Relaxed structures: GaAl2P3

Hydrostatic pressure was applied to GaAl2P3. The atoms and the lattice relaxed at each pressure.

GaAl2P3 (P3m1), relaxed in r2SCAN (VASP):
{"group": "P3m1", "cell": {"a": 3.865, "c": 9.462}, "sites": [["Al", "1b", "1/3", "2/3", 0.0004], ["Al", "1c", "2/3", "1/3", 0.6666], ["Ga", "1a", 0, 0, 0.3332], ["P", "1a", 0, 0, 0.0832], ["P", "1b", "1/3", "2/3", 0.7499], ["P", "1c", "2/3", "1/3", 0.4167]]}

GaAl2P3 (P3m1), at 0.5 GPa, relaxed in r2SCAN (VASP):
{"group": "P3m1", "cell": {"a": 3.858, "c": 9.445}, "sites": [["Al", "1b", "1/3", "2/3", 0.0005], ["Al", "1c", "2/3", "1/3", 0.6666], ["Ga", "1a", 0, 0, 0.3332], ["P", "1a", 0, 0, 0.0832], ["P", "1b", "1/3", "2/3", 0.7499], ["P", "1c", "2/3", "1/3", 0.4167]]}

GaAl2P3 (P3m1), at 0.5 GPa, relaxed in PBEsol (VASP):
{"group": "P3m1", "cell": {"a": 3.854, "c": 9.437}, "sites": [["Al", "1b", "1/3", "2/3", 0.0006], ["Al", "1c", "2/3", "1/3", 0.6663], ["Ga", "1a", 0, 0, 0.3333], ["P", "1a", 0, 0, 0.0838], ["P", "1b", "1/3", "2/3", 0.7499], ["P", "1c", "2/3", "1/3", 0.4161]]}

GaAl2P3 (P3m1), at 0.5 GPa, relaxed in LDA (SIESTA):
{"group": "P3m1", "cell": {"a": 3.838, "c": 9.396}, "sites": [["Al", "1b", "1/3", "2/3", 0.0005], ["Al", "1c", "2/3", "1/3", 0.6665], ["Ga", "1a", 0, 0, 0.3332], ["P", "1a", 0, 0, 0.0833], ["P", "1b", "1/3", "2/3", 0.7499], ["P", "1c", "2/3", "1/3", 0.4167]]}

GaAl2P3 (P3m1), at 1 GPa, relaxed in r2SCAN (VASP):
{"group": "P3m1", "cell": {"a": 3.851, "c": 9.428}, "sites": [["Al", "1b", "1/3", "2/3", 0.0005], ["Al", "1c", "2/3", "1/3", 0.6666], ["Ga", "1a", 0, 0, 0.3332], ["P", "1a", 0, 0, 0.0832], ["P", "1b", "1/3", "2/3", 0.7499], ["P", "1c", "2/3", "1/3", 0.4167]]}

GaAl2P3 (P3m1), at 1 GPa, relaxed in PBEsol (VASP):
{"group": "P3m1", "cell": {"a": 3.847, "c": 9.42}, "sites": [["Al", "1b", "1/3", "2/3", 0.0006], ["Al", "1c", "2/3", "1/3", 0.6663], ["Ga", "1a", 0, 0, 0.3333], ["P", "1a", 0, 0, 0.0838], ["P", "1b", "1/3", "2/3", 0.7499], ["P", "1c", "2/3", "1/3", 0.4161]]}

GaAl2P3 (P3m1), at 1 GPa, relaxed in LDA (SIESTA):
{"group": "P3m1", "cell": {"a": 3.831, "c": 9.378}, "sites": [["Al", "1b", "1/3", "2/3", 0.0005], ["Al", "1c", "2/3", "1/3", 0.6665], ["Ga", "1a", 0, 0, 0.3332], ["P", "1a", 0, 0, 0.0833], ["P", "1b", "1/3", "2/3", 0.7499], ["P", "1c", "2/3", "1/3", 0.4167]]}

GaAl2P3 (P3m1), at 1.5 GPa, relaxed in r2SCAN (VASP):
{"group": "P3m1", "cell": {"a": 3.844, "c": 9.412}, "sites": [["Al", "1b", "1/3", "2/3", 0.0005], ["Al", "1c", "2/3", "1/3", 0.6666], ["Ga", "1a", 0, 0, 0.3332], ["P", "1a", 0, 0, 0.0832], ["P", "1b", "1/3", "2/3", 0.7499], ["P", "1c", "2/3", "1/3", 0.4167]]}

GaAl2P3 (P3m1), at 1.5 GPa, relaxed in PBEsol (VASP):
{"group": "P3m1", "cell": {"a": 3.84, "c": 9.402}, "sites": [["Al", "1b", "1/3", "2/3", 0.0006], ["Al", "1c", "2/3", "1/3", 0.6663], ["Ga", "1a", 0, 0, 0.3333], ["P", "1a", 0, 0, 0.0838], ["P", "1b", "1/3", "2/3", 0.7499], ["P", "1c", "2/3", "1/3", 0.4161]]}

GaAl2P3 (P3m1), at 1.5 GPa, relaxed in LDA (SIESTA):
{"group": "P3m1", "cell": {"a": 3.824, "c": 9.361}, "sites": [["Al", "1b", "1/3", "2/3", 0.0005], ["Al", "1c", "2/3", "1/3", 0.6665], ["Ga", "1a", 0, 0, 0.3332], ["P", "1a", 0, 0, 0.0833], ["P", "1b", "1/3", "2/3", 0.7498], ["P", "1c", "2/3", "1/3", 0.4166]]}

GaAl2P3 (P3m1), at 2 GPa, relaxed in r2SCAN (VASP):
{"group": "P3m1", "cell": {"a": 3.838, "c": 9.395}, "sites": [["Al", "1b", "1/3", "2/3", 0.0005], ["Al", "1c", "2/3", "1/3", 0.6666], ["Ga", "1a", 0, 0, 0.3332], ["P", "1a", 0, 0, 0.0833], ["P", "1b", "1/3", "2/3", 0.7499], ["P", "1c", "2/3", "1/3", 0.4166]]}

GaAl2P3 (P3m1), at 2 GPa, relaxed in PBEsol (VASP):
{"group": "P3m1", "cell": {"a": 3.833, "c": 9.386}, "sites": [["Al", "1b", "1/3", "2/3", 0.0006], ["Al", "1c", "2/3", "1/3", 0.6663], ["Ga", "1a", 0, 0, "1/3"], ["P", "1a", 0, 0, 0.0838], ["P", "1b", "1/3", "2/3", 0.7499], ["P", "1c", "2/3", "1/3", 0.4161]]}
